Crystal record: Mn3Fe3Pb2 (P-6m2)

Mn3Fe3Pb2 was built from Mn3Fe3Sn2 (P-6m2; itself made from Mn3Sn by substitution) by replacing Sn by Pb.

We optimised the atoms and lattice with plane-wave PBEsol in GPAW, keeping the symmetry. We then ran r2SCAN (VASP) on the result. For comparison we relaxed it with the machine-learned potential PET-OMat-S.

Computing times, on virtual CPUs of a shared server
Method | k-points | One run
PBEsol (GPAW) | 8×8×9 | 2.4 min on 8 CPUs
r2SCAN (VASP) | 8×8×9 | not given
PET-OMat-S | n/a | under 1 s on 1 CPU
One run is the wall time to compute the 8-atom cell from scratch, at fixed geometry with those k-points, plus any analysis of its bands, orbitals and charges, which differs between methods.

The formation energy's elemental references include antiferromagnetic fcc Mn. Bulk Mn3Fe3Pb2 was computed with parallel spins. At its relaxed geometry under PBEsol, one antiparallel start ends about 125 meV per magnetic atom higher, and no other order was tried.

The crystal is hexagonal (P-6m2). Its primitive cell in JSON:
{"lattice_angstrom": [[5.549, 0.0, 0.0], [-2.7745, 4.8056, 0.0], [0.0, 0.0, 4.2161]], "species": ["Mn", "Mn", "Mn", "Fe", "Fe", "Fe", "Pb", "Pb"], "fractional": [[0.8548, 0.7097, 0.5], [0.2903, 0.1452, 0.5], [0.8548, 0.1452, 0.5], [0.1447, 0.2893, 0.0], [0.7107, 0.8553, 0.0], [0.1447, 0.8553, 0.0], [0.6667, 0.3333, 0.0], [0.3333, 0.6667, 0.5]]}

At 0 K, PET-OMat-S finds no imaginary vibration in a supercell of 64 atoms. In PBEsol it is unstable against its elements.

Method | Formation energy (eV/atom) | Spin moment per atom (μB) | Volume per atom (Å³) | Bulk modulus (GPa)
PBEsol | 0.341 | 1.42 | 14.05 | n/a
PET-OMat-S | 0.339 | n/a | 15.80 | 59
r2SCAN | n/a | 2.04 | n/a | n/a

It has no band gap in PBEsol, and the states at the Fermi level are mainly Mn d and Fe d.